Relaxed structures: RuNi3Cu4

Shear strain was applied to RuNi3Cu4 between [010] and [100]. The strain is the decrease of the right angle between them, in hundredths of a radian. Indices refer to the conventional cell of the ordered crystal (Cmm2). Only the atoms relaxed in the strained cells.

RuNi3Cu4 (Cmm2), spin-polarized, relaxed in PBEsol:
{"group": "Cmm2", "cell": {"a": 5.045, "b": 7.059, "c": 5.067}, "sites": [["Cu", "2a", 0, 0, 0.7429], ["Cu", "2b", 0, 0.5, 0.2623], ["Cu", "4c", 0.25, 0.25, 0.494], ["Ni", "2a", 0, 0, 0.2401], ["Ni", "4c", 0.25, 0.25, 0.9975], ["Ru", "2b", 0, 0.5, 0.7716]]}

RuNi3Cu4 (Cmm2), +1.12% shear strain between [010] and [100], spin-polarized, relaxed in PBEsol:
{"group": "P2", "cell": {"a": 4.315, "b": 5.067, "c": 4.361, "beta": 108.89}, "sites": [["Cu", "1a", 0, 0.2571, 0], ["Cu", "1b", 0, 0.5059, 0.5], ["Cu", "1c", 0.5, 0.5061, 0], ["Cu", "1d", 0.5, 0.7377, 0.5], ["Ni", "1a", 0, 0.7599, 0], ["Ni", "1b", 0, 0.0021, 0.5], ["Ni", "1c", 0.5, 0.0028, 0], ["Ru", "1d", 0.5, 0.2284, 0.5]]}

RuNi3Cu4 (Cmm2), +2.25% shear strain between [010] and [100], spin-polarized, relaxed in PBEsol:
{"group": "P2", "cell": {"a": 4.292, "b": 5.067, "c": 4.384, "beta": 108.89}, "sites": [["Cu", "1a", 0, 0.2572, 0], ["Cu", "1b", 0, 0.5058, 0.5], ["Cu", "1c", 0.5, 0.5062, 0], ["Cu", "1d", 0.5, 0.7377, 0.5], ["Ni", "1a", 0, 0.7599, 0], ["Ni", "1b", 0, 0.0018, 0.5], ["Ni", "1c", 0.5, 0.003, 0], ["Ru", "1d", 0.5, 0.2284, 0.5]]}

RuNi3Cu4 (Cmm2), +3.38% shear strain between [010] and [100], spin-polarized, relaxed in PBEsol:
{"group": "P2", "cell": {"a": 4.269, "b": 5.067, "c": 4.408, "beta": 108.9}, "sites": [["Cu", "1a", 0, 0.2572, 0], ["Cu", "1b", 0, 0.5057, 0.5], ["Cu", "1c", 0.5, 0.5064, 0], ["Cu", "1d", 0.5, 0.7377, 0.5], ["Ni", "1a", 0, 0.76, 0], ["Ni", "1b", 0, 0.0014, 0.5], ["Ni", "1c", 0.5, 0.0033, 0], ["Ru", "1d", 0.5, 0.2284, 0.5]]}
